Relaxed structures: GeO2

Biaxial strain was applied to GeO2 in the (001) plane. Positive strain is tensile. The atoms and the rest of the lattice relaxed, so that the only stress is the imposed one.

GeO2 (P42/mnm), -1.2% biaxial strain in the (001) plane, relaxed in PBEsol (Quantum ESPRESSO):
{"group": "P4_2/mnm", "cell": {"a": 4.377, "c": 2.909}, "sites": [["Ge", "2a", 0, 0, 0], ["O", "4f", 0.1944, 0.8056, 0.5]]}

GeO2 (P42/mnm), -1.2% biaxial strain in the (001) plane, relaxed in PBE+D3(BJ) (VASP):
{"group": "P4_2/mnm", "cell": {"a": 4.399, "c": 2.924}, "sites": [["Ge", "2a", 0, 0, 0], ["O", "4f", 0.1945, 0.8055, 0.5]]}

GeO2 (P42/mnm), -1.2% biaxial strain in the (001) plane, relaxed in SCAN (VASP):
{"group": "P4_2/mnm", "cell": {"a": 4.366, "c": 2.912}, "sites": [["Ge", "2a", 0, 0, 0], ["O", "4f", 0.1948, 0.8052, 0.5]]}

GeO2 (P42/mnm), -1.2% biaxial strain in the (001) plane, relaxed in PBE (CP2K):
{"group": "P4_2/mnm", "cell": {"a": 4.459, "c": 2.951}, "sites": [["Ge", "2a", 0, 0, 0], ["O", "4f", 0.1931, 0.8069, 0.5]]}

GeO2 (P42/mnm), -2.4% biaxial strain in the (001) plane, relaxed in PBEsol (Quantum ESPRESSO):
{"group": "P4_2/mnm", "cell": {"a": 4.324, "c": 2.934}, "sites": [["Ge", "2a", 0, 0, 0], ["O", "4f", 0.1949, 0.8051, 0.5]]}

GeO2 (P42/mnm), -2.4% biaxial strain in the (001) plane, relaxed in PBE+D3(BJ) (VASP):
{"group": "P4_2/mnm", "cell": {"a": 4.345, "c": 2.949}, "sites": [["Ge", "2a", 0, 0, 0], ["O", "4f", 0.195, 0.805, 0.5]]}

GeO2 (P42/mnm), -2.4% biaxial strain in the (001) plane, relaxed in SCAN (VASP):
{"group": "P4_2/mnm", "cell": {"a": 4.313, "c": 2.937}, "sites": [["Ge", "2a", 0, 0, 0], ["O", "4f", 0.1951, 0.8049, 0.5]]}

GeO2 (P42/mnm), -2.4% biaxial strain in the (001) plane, relaxed in PBE (CP2K):
{"group": "P4_2/mnm", "cell": {"a": 4.405, "c": 2.976}, "sites": [["Ge", "2a", 0, 0, 0], ["O", "4f", 0.1939, 0.8061, 0.5]]}

GeO2 (P42/mnm), -3.6% biaxial strain in the (001) plane, relaxed in PBEsol (Quantum ESPRESSO):
{"group": "P4_2/mnm", "cell": {"a": 4.271, "c": 2.962}, "sites": [["Ge", "2a", 0, 0, 0], ["O", "4f", 0.1952, 0.8048, 0.5]]}

GeO2 (P42/mnm), -3.6% biaxial strain in the (001) plane, relaxed in PBE+D3(BJ) (VASP):
{"group": "P4_2/mnm", "cell": {"a": 4.292, "c": 2.976}, "sites": [["Ge", "2a", 0, 0, 0], ["O", "4f", 0.1953, 0.8047, 0.5]]}

GeO2 (P42/mnm), -3.6% biaxial strain in the (001) plane, relaxed in SCAN (VASP):
{"group": "P4_2/mnm", "cell": {"a": 4.26, "c": 2.965}, "sites": [["Ge", "2a", 0, 0, 0], ["O", "4f", 0.1951, 0.8049, 0.5]]}

GeO2 (P42/mnm), -3.6% biaxial strain in the (001) plane, relaxed in PBE (CP2K):
{"group": "P4_2/mnm", "cell": {"a": 4.351, "c": 3.003}, "sites": [["Ge", "2a", 0, 0, 0], ["O", "4f", 0.1945, 0.8055, 0.5]]}

GeO2 (P42/mnm), -3.6% biaxial strain in the (001) plane, other dimensions held, relaxed in PBEsol (Quantum ESPRESSO):
{"group": "P4_2/mnm", "cell": {"a": 4.271, "c": 2.886}, "sites": [["Ge", "2a", 0, 0, 0], ["O", "4f", 0.1957, 0.8043, 0.5]]}

GeO2 (P42/mnm), -3.6% biaxial strain in the (001) plane, other dimensions held, relaxed in PBE+D3(BJ) (VASP):
{"group": "P4_2/mnm", "cell": {"a": 4.292, "c": 2.901}, "sites": [["Ge", "2a", 0, 0, 0], ["O", "4f", 0.1957, 0.8043, 0.5]]}

GeO2 (P42/mnm), -3.6% biaxial strain in the (001) plane, other dimensions held, relaxed in SCAN (VASP):
{"group": "P4_2/mnm", "cell": {"a": 4.26, "c": 2.889}, "sites": [["Ge", "2a", 0, 0, 0], ["O", "4f", 0.1958, 0.8042, 0.5]]}

GeO2 (P42/mnm), -3.6% biaxial strain in the (001) plane, other dimensions held, relaxed in PBE (CP2K):
{"group": "P4_2/mnm", "cell": {"a": 4.351, "c": 2.929}, "sites": [["Ge", "2a", 0, 0, 0], ["O", "4f", 0.1947, 0.8053, 0.5]]}
